Relaxed structures: W2Mo2Se7Te

In W2Mo2Se7Te, one Mo atom in 6 (next to 6 Se) was replaced by In or Bi. All runs used one cell of 36 atoms, in which the atoms and the lattice relaxed.

In substituting for Mo (next to 6 Se) in W2Mo2Se7Te (P3m1), 1 in 6, spin-polarized, relaxed in PBE+D3(BJ) (VASP):
{"group": "P31m", "cell": {"a": 5.79, "c": 25.729}, "sites": [["In", "1a", 0, 0, 0.6236], ["Mo", "2b", "1/3", "2/3", 0.6238], ["Mo", "3c", 0, 0.3328, 0.8688], ["Se", "1a", 0, 0, 0.3107], ["Se", "1a", 0, 0, 0.4403], ["Se", "1a", 0, 0, 0.8047], ["Se", "2b", "1/3", "2/3", 0.3107], ["Se", "2b", "1/3", "2/3", 0.4399], ["Se", "2b", "1/3", "2/3", 0.8054], ["Se", "3c", 0, 0.3333, 0.1935], ["Se", "3c", 0, 0.3334, 0.0642], ["Se", "3c", 0, 0.3664, 0.6914], ["Se", "3c", 0, 0.3665, 0.556], ["Te", "1a", 0, 0, 0.9425], ["Te", "2b", "1/3", "2/3", 0.9423], ["W", "1a", 0, 0, 0.1288], ["W", "2b", "1/3", "2/3", 0.1288], ["W", "3c", 0, 0.3331, 0.3753]]}

Bi substituting for Mo (next to 6 Se) in W2Mo2Se7Te (P3m1), 1 in 6, spin-polarized, relaxed in PBE+D3(BJ) (VASP):
{"group": "P31m", "cell": {"a": 5.831, "c": 25.661}, "sites": [["Bi", "1a", 0, 0, 0.6236], ["Mo", "2b", "1/3", "2/3", 0.6237], ["Mo", "3c", 0, 0.3325, 0.8687], ["Se", "1a", 0, 0, 0.311], ["Se", "1a", 0, 0, 0.4405], ["Se", "1a", 0, 0, 0.8046], ["Se", "2b", "1/3", "2/3", 0.311], ["Se", "2b", "1/3", "2/3", 0.4397], ["Se", "2b", "1/3", "2/3", 0.8056], ["Se", "3c", 0, 0.3333, 0.1933], ["Se", "3c", 0, 0.3334, 0.0643], ["Se", "3c", 0, 0.3805, 0.6919], ["Se", "3c", 0, 0.3808, 0.5555], ["Te", "1a", 0, 0, 0.9423], ["Te", "2b", "1/3", "2/3", 0.9421], ["W", "1a", 0, 0, 0.1288], ["W", "2b", "1/3", "2/3", 0.1288], ["W", "3c", 0, 0.3328, 0.3754]]}
